Relaxed structures: RuRhNiAl3

In RuRhNiAl3, one Al atom in 12 (next to 6 Al, 4 Ni and 4 Ru) was replaced by Ga, Ge or Cd. All runs used one cell of 24 atoms, in which the atoms and the lattice relaxed.

RuRhNiAl3 (P4mm), relaxed in r2SCAN+rVV10:
{"group": "P4mm", "cell": {"a": 2.975, "c": 8.619}, "sites": [["Al", "1a", 0, 0, 0.3266], ["Al", "1a", 0, 0, 0.6745], ["Al", "1a", 0, 0, 0.9983], ["Ni", "1b", 0.5, 0.5, 0.8327], ["Rh", "1b", 0.5, 0.5, 0.5078], ["Ru", "1b", 0.5, 0.5, 0.1601]]}

RuRhNiAl3 (P4mm), relaxed in HISS:
{"group": "P4mm", "cell": {"a": 2.962, "c": 8.589}, "sites": [["Al", "1a", 0, 0, 0.0014], ["Al", "1a", 0, 0, 0.3248], ["Al", "1a", 0, 0, 0.673], ["Ni", "1b", 0.5, 0.5, 0.8323], ["Rh", "1b", 0.5, 0.5, 0.5082], ["Ru", "1b", 0.5, 0.5, 0.1603]]}

Ga substituting for Al (next to 6 Al, 4 Ni and 4 Ru) in RuRhNiAl3 (P4mm), 1 in 12, relaxed in r2SCAN:
{"group": "I4mm", "cell": {"a": 5.963, "c": 17.265}, "sites": [["Al", "2a", 0, 0, 0.1632], ["Al", "2a", 0, 0, 0.3371], ["Al", "2a", 0, 0, 0.5002], ["Al", "2a", 0, 0, 0.6625], ["Al", "2a", 0, 0, 0.8359], ["Al", "4b", 0, 0.5, 0.0006], ["Al", "4b", 0, 0.5, 0.1628], ["Al", "4b", 0, 0.5, 0.3367], ["Ga", "2a", 0, 0, 0.0032], ["Ni", "8c", 0.249, 0.249, 0.5836], ["Rh", "8c", 0.2499, 0.2499, 0.246], ["Ru", "8c", 0.2493, 0.2493, 0.9199]]}

Ga substituting for Al (next to 6 Al, 4 Ni and 4 Ru) in RuRhNiAl3 (P4mm), 1 in 12, relaxed in PBEsol:
{"group": "I4mm", "cell": {"a": 5.953, "c": 17.235}, "sites": [["Al", "2a", 0, 0, 0.1631], ["Al", "2a", 0, 0, 0.3369], ["Al", "2a", 0, 0, 0.5004], ["Al", "2a", 0, 0, 0.6625], ["Al", "2a", 0, 0, 0.8357], ["Al", "4b", 0, 0.5, 0.0008], ["Al", "4b", 0, 0.5, 0.1627], ["Al", "4b", 0, 0.5, 0.3365], ["Ga", "2a", 0, 0, 0.0033], ["Ni", "8c", 0.2492, 0.2492, 0.5836], ["Rh", "8c", 0.2498, 0.2498, 0.2461], ["Ru", "8c", 0.2492, 0.2492, 0.9199]]}

Ga substituting for Al (next to 6 Al, 4 Ni and 4 Ru) in RuRhNiAl3 (P4mm), 1 in 12, relaxed in r2SCAN+rVV10:
{"group": "I4mm", "cell": {"a": 5.952, "c": 17.23}, "sites": [["Al", "2a", 0, 0, 0.1631], ["Al", "2a", 0, 0, 0.3371], ["Al", "2a", 0, 0, 0.5003], ["Al", "2a", 0, 0, 0.6624], ["Al", "2a", 0, 0, 0.8358], ["Al", "4b", 0, 0.5, 0.0007], ["Al", "4b", 0, 0.5, 0.1627], ["Al", "4b", 0, 0.5, 0.3366], ["Ga", "2a", 0, 0, 0.0032], ["Ni", "8c", 0.2492, 0.2492, 0.5836], ["Rh", "8c", 0.2499, 0.2499, 0.246], ["Ru", "8c", 0.2492, 0.2492, 0.9199]]}

Ga substituting for Al (next to 6 Al, 4 Ni and 4 Ru) in RuRhNiAl3 (P4mm), 1 in 12, relaxed in HSE06:
{"group": "I4mm", "cell": {"a": 5.953, "c": 17.229}, "sites": [["Al", "2a", 0, 0, 0.1638], ["Al", "2a", 0, 0, 0.3376], ["Al", "2a", 0, 0, 0.4991], ["Al", "2a", 0, 0, 0.6631], ["Al", "2a", 0, 0, 0.8368], ["Al", "4b", 0, 0.5, 0.1634], ["Al", "4b", 0, 0.5, 0.3373], ["Al", "4b", 0, 0.5, 0.4994], ["Ga", "2a", 0, 0, 0.002], ["Ni", "8c", 0.2487, 0.2487, 0.5838], ["Rh", "8c", 0.2499, 0.2499, 0.2458], ["Ru", "8c", 0.2497, 0.2497, 0.9197]]}

Ga substituting for Al (next to 6 Al, 4 Ni and 4 Ru) in RuRhNiAl3 (P4mm), 1 in 12, relaxed in HISS:
{"group": "I4mm", "cell": {"a": 5.928, "c": 17.175}, "sites": [["Al", "2a", 0, 0, 0.1638], ["Al", "2a", 0, 0, 0.3379], ["Al", "2a", 0, 0, 0.4989], ["Al", "2a", 0, 0, 0.6632], ["Al", "2a", 0, 0, 0.837], ["Al", "4b", 0, 0.5, 0.1635], ["Al", "4b", 0, 0.5, 0.3375], ["Al", "4b", 0, 0.5, 0.4991], ["Ga", "2a", 0, 0, 0.0017], ["Ni", "8c", 0.2488, 0.2488, 0.5838], ["Rh", "8c", 0.25, 0.25, 0.2458], ["Ru", "8c", 0.2497, 0.2497, 0.9198]]}

Ge substituting for Al (next to 6 Al, 4 Ni and 4 Ru) in RuRhNiAl3 (P4mm), 1 in 12, relaxed in r2SCAN:
{"group": "I4mm", "cell": {"a": 5.966, "c": 17.245}, "sites": [["Al", "2a", 0, 0, 0.1635], ["Al", "2a", 0, 0, 0.337], ["Al", "2a", 0, 0, 0.5005], ["Al", "2a", 0, 0, 0.6619], ["Al", "2a", 0, 0, 0.8343], ["Al", "4b", 0, 0.5, 0.0011], ["Al", "4b", 0, 0.5, 0.1628], ["Al", "4b", 0, 0.5, 0.3367], ["Ge", "2a", 0, 0, 0.0017], ["Ni", "8c", 0.249, 0.249, 0.0833], ["Rh", "8c", 0.2498, 0.2498, 0.2461], ["Ru", "8c", 0.248, 0.248, 0.9206]]}

Ge substituting for Al (next to 6 Al, 4 Ni and 4 Ru) in RuRhNiAl3 (P4mm), 1 in 12, relaxed in PBEsol:
{"group": "I4mm", "cell": {"a": 5.955, "c": 17.218}, "sites": [["Al", "2a", 0, 0, 0.1635], ["Al", "2a", 0, 0, 0.3368], ["Al", "2a", 0, 0, 0.5008], ["Al", "2a", 0, 0, 0.6618], ["Al", "2a", 0, 0, 0.8342], ["Al", "4b", 0, 0.5, 0.0013], ["Al", "4b", 0, 0.5, 0.1627], ["Al", "4b", 0, 0.5, 0.3365], ["Ge", "2a", 0, 0, 0.0018], ["Ni", "8c", 0.2486, 0.2486, 0.0833], ["Rh", "8c", 0.2498, 0.2498, 0.2462], ["Ru", "8c", 0.2479, 0.2479, 0.9205]]}

Ge substituting for Al (next to 6 Al, 4 Ni and 4 Ru) in RuRhNiAl3 (P4mm), 1 in 12, relaxed in r2SCAN+rVV10:
{"group": "I4mm", "cell": {"a": 5.954, "c": 17.212}, "sites": [["Al", "2a", 0, 0, 0.1634], ["Al", "2a", 0, 0, 0.337], ["Al", "2a", 0, 0, 0.5006], ["Al", "2a", 0, 0, 0.6618], ["Al", "2a", 0, 0, 0.8343], ["Al", "4b", 0, 0.5, 0.0012], ["Al", "4b", 0, 0.5, 0.1627], ["Al", "4b", 0, 0.5, 0.3367], ["Ge", "2a", 0, 0, 0.0019], ["Ni", "8c", 0.2489, 0.2489, 0.0833], ["Rh", "8c", 0.2498, 0.2498, 0.2461], ["Ru", "8c", 0.2479, 0.2479, 0.9206]]}

Ge substituting for Al (next to 6 Al, 4 Ni and 4 Ru) in RuRhNiAl3 (P4mm), 1 in 12, relaxed in HSE06:
{"group": "I4mm", "cell": {"a": 5.953, "c": 17.205}, "sites": [["Al", "2a", 0, 0, 0.1639], ["Al", "2a", 0, 0, 0.3375], ["Al", "2a", 0, 0, 0.4997], ["Al", "2a", 0, 0, 0.6623], ["Al", "2a", 0, 0, 0.8348], ["Al", "4b", 0, 0.5, 0.0002], ["Al", "4b", 0, 0.5, 0.1634], ["Al", "4b", 0, 0.5, 0.3372], ["Ge", "2a", 0, 0, 0.0008], ["Ni", "8c", 0.2491, 0.2491, 0.0834], ["Rh", "8c", 0.2499, 0.2499, 0.2459], ["Ru", "8c", 0.248, 0.248, 0.9205]]}

Ge substituting for Al (next to 6 Al, 4 Ni and 4 Ru) in RuRhNiAl3 (P4mm), 1 in 12, relaxed in HISS:
{"group": "I4mm", "cell": {"a": 5.927, "c": 17.149}, "sites": [["Al", "2a", 0, 0, 0.1639], ["Al", "2a", 0, 0, 0.3377], ["Al", "2a", 0, 0, 0.4995], ["Al", "2a", 0, 0, 0.6622], ["Al", "2a", 0, 0, 0.835], ["Al", "4b", 0, 0.5, 0], ["Al", "4b", 0, 0.5, 0.1635], ["Al", "4b", 0, 0.5, 0.3373], ["Ge", "2a", 0, 0, 0.0006], ["Ni", "8c", 0.2488, 0.2488, 0.0834], ["Rh", "8c", 0.2499, 0.2499, 0.2459], ["Ru", "8c", 0.248, 0.248, 0.9205]]}

Cd substituting for Al (next to 6 Al, 4 Ni and 4 Ru) in RuRhNiAl3 (P4mm), 1 in 12, relaxed in r2SCAN:
{"group": "I4mm", "cell": {"a": 5.989, "c": 17.43}, "sites": [["Al", "2a", 0, 0, 0.1651], ["Al", "2a", 0, 0, 0.3359], ["Al", "2a", 0, 0, 0.4985], ["Al", "2a", 0, 0, 0.6649], ["Al", "2a", 0, 0, 0.8365], ["Al", "4b", 0, 0.5, 0.1627], ["Al", "4b", 0, 0.5, 0.3355], ["Al", "4b", 0, 0.5, 0.4994], ["Cd", "2a", 0, 0, 0.0108], ["Ni", "8c", 0.2368, 0.2368, 0.5852], ["Rh", "8c", 0.2499, 0.2499, 0.2459], ["Ru", "8c", 0.2479, 0.2479, 0.4172]]}

Cd substituting for Al (next to 6 Al, 4 Ni and 4 Ru) in RuRhNiAl3 (P4mm), 1 in 12, relaxed in PBEsol:
{"group": "I4mm", "cell": {"a": 5.975, "c": 17.405}, "sites": [["Al", "2a", 0, 0, 0.1646], ["Al", "2a", 0, 0, 0.3353], ["Al", "2a", 0, 0, 0.4988], ["Al", "2a", 0, 0, 0.6651], ["Al", "2a", 0, 0, 0.8364], ["Al", "4b", 0, 0.5, 0.1627], ["Al", "4b", 0, 0.5, 0.3353], ["Al", "4b", 0, 0.5, 0.4997], ["Cd", "2a", 0, 0, 0.0107], ["Ni", "8c", 0.2368, 0.2368, 0.5852], ["Rh", "8c", 0.2498, 0.2498, 0.246], ["Ru", "8c", 0.2479, 0.2479, 0.4173]]}

Cd substituting for Al (next to 6 Al, 4 Ni and 4 Ru) in RuRhNiAl3 (P4mm), 1 in 12, relaxed in r2SCAN+rVV10:
{"group": "I4mm", "cell": {"a": 5.976, "c": 17.396}, "sites": [["Al", "2a", 0, 0, 0.165], ["Al", "2a", 0, 0, 0.3358], ["Al", "2a", 0, 0, 0.4987], ["Al", "2a", 0, 0, 0.6648], ["Al", "2a", 0, 0, 0.8364], ["Al", "4b", 0, 0.5, 0.1626], ["Al", "4b", 0, 0.5, 0.3355], ["Al", "4b", 0, 0.5, 0.4995], ["Cd", "2a", 0, 0, 0.0108], ["Ni", "8c", 0.237, 0.237, 0.5852], ["Rh", "8c", 0.2499, 0.2499, 0.2459], ["Ru", "8c", 0.2479, 0.2479, 0.4173]]}

Cd substituting for Al (next to 6 Al, 4 Ni and 4 Ru) in RuRhNiAl3 (P4mm), 1 in 12, relaxed in HSE06:
{"group": "I4mm", "cell": {"a": 5.984, "c": 17.371}, "sites": [["Al", "2a", 0, 0, 0.1659], ["Al", "2a", 0, 0, 0.3369], ["Al", "2a", 0, 0, 0.4974], ["Al", "2a", 0, 0, 0.6652], ["Al", "2a", 0, 0, 0.8379], ["Al", "4b", 0, 0.5, 0.1631], ["Al", "4b", 0, 0.5, 0.3363], ["Al", "4b", 0, 0.5, 0.4978], ["Cd", "2a", 0, 0, 0.0105], ["Ni", "8c", 0.2363, 0.2363, 0.5853], ["Rh", "8c", 0.25, 0.25, 0.7457], ["Ru", "8c", 0.2475, 0.2475, 0.417]]}

Cd substituting for Al (next to 6 Al, 4 Ni and 4 Ru) in RuRhNiAl3 (P4mm), 1 in 12, relaxed in HISS:
{"group": "I4mm", "cell": {"a": 5.958, "c": 17.323}, "sites": [["Al", "2a", 0, 0, 0.1659], ["Al", "2a", 0, 0, 0.3371], ["Al", "2a", 0, 0, 0.4973], ["Al", "2a", 0, 0, 0.6651], ["Al", "2a", 0, 0, 0.8381], ["Al", "4b", 0, 0.5, 0.163], ["Al", "4b", 0, 0.5, 0.3364], ["Al", "4b", 0, 0.5, 0.4976], ["Cd", "2a", 0, 0, 0.0104], ["Ni", "8c", 0.2364, 0.2364, 0.5854], ["Rh", "8c", 0.2499, 0.2499, 0.7457], ["Ru", "8c", 0.2474, 0.2474, 0.4169]]}
